Crystal record: Nb7Mo (P4/mmm)

This crystal was modelled from Ta7Mo (P4/mmm) by replacing Ta by Nb.

Method
PBEsol: plane-wave DFT (our DFT code), gave the structure
HSE06: hybrid DFT (our DFT code), relaxed for itself
PET-OMat-S: machine-learned potential, relaxed for itself
r2SCAN: meta-GGA DFT (our DFT code), relaxed for itself

Computing times, on virtual CPUs of a shared AMD EPYC server
Method | k-points | One run
PBEsol (our DFT code) | 8×8×6 | 23 s on 1 CPU
r2SCAN (our DFT code) | 8×8×6 | 40 s on 1 CPU
MS-B86bl (VASP) | 8×8×6 | not given
HSE06 (our DFT code) | 7×7×5 | 1.8 min on 6 CPUs
PET-OMat-S | n/a | under 1 s on 1 CPU
One run is the wall time to compute the 8-atom cell from scratch, at fixed geometry with those k-points, plus any analysis of its bands, orbitals and charges, which differs between methods.

PBEsol: This metal's shear constants change too much with the k-mesh or smearing to give. HSE06 tends to make a metal's bands too wide and its moments too large, so a GGA is often nearer to measurement. The density of states is a broadened average over interpolated bands, and can be 20% or more from the value at the Fermi level itself.

Structure
The crystal is tetragonal (P4/mmm). Its primitive cell in fractional coordinates:
a, b, c = 4.59, 4.59, 6.524 Å; α, β, γ = 90°, 90°, 90°
Mo 0.5 0.5 0.5
Nb 0 0 0
Nb 0 0 0.5
Nb 0.5 0.5 0
Nb 0 0.5 0.2546
Nb 0 0.5 0.7454
Nb 0.5 0 0.2546
Nb 0.5 0 0.7454

Properties
Property | PBEsol | HSE06 | PET-OMat-S | r2SCAN
Formation energy (eV/atom) | −0.030 | −0.021 | −0.017 | −0.029
Volume per atom (Å³) | 17.18 | 17.45 | 17.91 | 17.66
Bulk modulus (GPa) | 192 | n/a | n/a | n/a
Density of states at E_F (states/eV per atom) | 1.30 | 1.09 | n/a | 1.28
Highest phonon at Γ (cm⁻¹) | 232 | 226 | 229 | n/a

It has no band gap in PBEsol, and the states at the Fermi level are mainly Nb d. It has none in HSE06 either.

Stability
At 0 K, PBEsol finds an imaginary vibration in a supercell of 144 atoms, which may only come from too few k-points, though PBEsol in the program Quantum ESPRESSO finds no imaginary vibration at the zone centre.